Relaxed structures: Ge3Si3N8

One point defect at a time was put into Ge3Si3N8: N interstitial; O interstitial. The perfect cell has 28 atoms. Its lattice was held, and the atoms relaxed.

Ge3Si3N8 (Imm2), relaxed in PBEsol (GPAW):
{"group": "Imm2", "cell": {"a": 5.652, "b": 5.675, "c": 8.012}, "sites": [["Ge", "2b", 0, 0.5, 0.2479], ["Ge", "4d", 0, 0.2501, 0.6251], ["N", "4c", 0.2359, 0, 0.6089], ["N", "4c", 0.2444, 0.5, 0.6365], ["N", "4d", 0, 0.2247, 0.3795], ["N", "4d", 0, 0.2663, 0.8746], ["Si", "2a", 0, 0, 0.0027], ["Si", "4c", 0.2495, 0, 0.3751]]}

A neutral N interstitial in Ge3Si3N8 (Imm2), 28-atom cell, spin-polarized, relaxed in PBEsol (GPAW):
29
Lattice="-5.6516 0 0 0 -5.6749 0 0 0 8.0123" pbc="T T T"
Si -5.634 -0.006 0.019
Ge -2.753 -4.275 0.928
N -4.113 -2.826 0.909
N -1.461 -2.814 0.853
Ge -2.783 -1.381 0.939
N -1.38 -0.013 1.041
N -4.173 -5.663 1.062
Ge -5.602 -2.821 1.973
N -2.655 -4.392 2.827
Si -1.32 -5.665 2.908
N -2.711 -1.269 2.899
Si -4.177 -5.634 2.975
N -5.58 -4.371 3.042
N -5.579 -1.261 3.021
Si -2.446 -2.82 3.665
N -3.539 -3.332 4.738
N -4.333 -5.662 4.848
N -1.372 -5.665 4.836
N -1.295 -2.793 5.033
Ge -0.014 -1.357 5.012
Ge -0.091 -4.3 5.071
N -4.501 -2.8 5.367
Ge -2.856 -5.607 5.952
N -2.844 -4.074 7.039
Si -1.452 -2.793 6.985
N -2.853 -1.537 7.002
N -0.039 -1.488 7.035
N -0.053 -4.188 7.066
Si -4.337 -2.828 7.148

A neutral O interstitial in Ge3Si3N8 (Imm2), 28-atom cell, relaxed in PBEsol (GPAW):
29
Lattice="-5.6516 0 0 0 -5.6749 0 0 0 8.0123" pbc="T T T"
Ge -2.844 -4.404 0.839
N -4.17 -2.899 0.846
N -1.519 -2.899 0.846
Ge -2.844 -1.499 1.036
N -4.264 -0.078 1.014
N -1.425 -0.078 1.014
Ge -0.019 -2.849 1.956
N -2.844 -4.633 2.774
Si -4.296 -0.019 2.94
Si -1.393 -0.019 2.94
N -0.019 -4.387 3.02
O -2.844 -3.314 2.964
N -0.019 -1.296 3.036
N -2.844 -1.161 3.022
Si -2.844 -2.417 4.285
N -4.336 -5.618 4.852
N -1.353 -5.618 4.852
Ge -0.019 -4.207 4.985
Ge -0.019 -1.349 5.039
N -4.314 -2.751 5.161
N -1.375 -2.751 5.161
Ge -2.844 -5.64 5.972
N -0.019 -4.155 6.976
N -2.844 -4.084 6.978
Si -4.274 -2.806 7.019
Si -1.415 -2.806 7.019
N -2.844 -1.541 7.039
N -0.019 -1.497 7
Si -0.019 -0.02 7.98
